Trigonal Ga4AlAsBi4 from first principles

This crystal was modelled from Ga4AlAsSb4 (R3m; itself made from GaSb by substitution) by replacing Sb by Bi.

The DFT code relaxed the cell in r2SCAN, with the DFT code's soft PAW datasets, plane waves to 500 eV, Gaussian smearing of 0.1 eV. A copy was also relaxed with PBEsol.

Computing times, on virtual CPUs of a shared Intel Xeon server
Method | k-points | One run
r2SCAN | 9×9×9 | 3.2 min on 4 CPUs
PBEsol | 9×9×9 | 2.2 min on 2 CPUs
HSEsol | 5×5×5 | 1.7 min on 8 CPUs
HSE06 | 9×9×9 | 4 min on 16 CPUs
One run is the wall time to compute the 10-atom cell from scratch, at fixed geometry with those k-points, plus any analysis of its bands, orbitals and charges, which differs between methods.

For the thermal conductivity, force constants were fitted to randomly displaced supercells, with k-meshes of their own, for the phonons' Boltzmann equation with three-phonon, four-phonon and isotope scattering. The crystal is perfect, ordered and at its 0 K volume, and conduction and scattering by electrons are left out. With r2SCAN or PBEsol, half of about 90 measured crystals came within a fifth and nine in ten within a factor of 2, not counting the softest and most anharmonic, for which no value is given. Where a gap was too narrow for Born charges, long-range dipole forces are left out, which in tests changed a value by up to about 10%. A random alloy can conduct several times less than an ordered one, and tens of times less if its masses differ widely. A learned potential lacks long-range dipole forces, and is typically 10 to 25% from DFT.

The crystal is trigonal (R3m). Its primitive cell in fractional coordinates:
a, b, c = 4.403, 4.403, 18.16 Å; α, β, γ = 96.96°, 96.96°, 60°
Al 0.5979 0.5979 0.7937
Ga 0.0003 0.0003 0.0008
Ga 0.1958 0.1958 0.5874
Ga 0.8041 0.8041 0.4124
Ga 0.4022 0.4022 0.2067
As 0.8498 0.8498 0.5493
Bi 0.6491 0.6491 0.9473
Bi 0.2469 0.2469 0.7406
Bi 0.4529 0.4529 0.3587
Bi 0.051 0.051 0.1531

At 0 K, r2SCAN finds no imaginary vibration at the zone centre.

Formation energy (eV/atom): r2SCAN gives −0.060, PBEsol gives 0.032
Volume per atom (Å³): r2SCAN gives 30.19, PBEsol gives 29.94
Mean lattice thermal conductivity at 300 K (W/(m K)): r2SCAN gives 8.3, PBEsol gives 5.7
Bulk modulus (GPa): PBEsol gives 45

It has no band gap in r2SCAN, and the states at the Fermi level are mainly Bi p and Ga p. It has none in HSE06 either.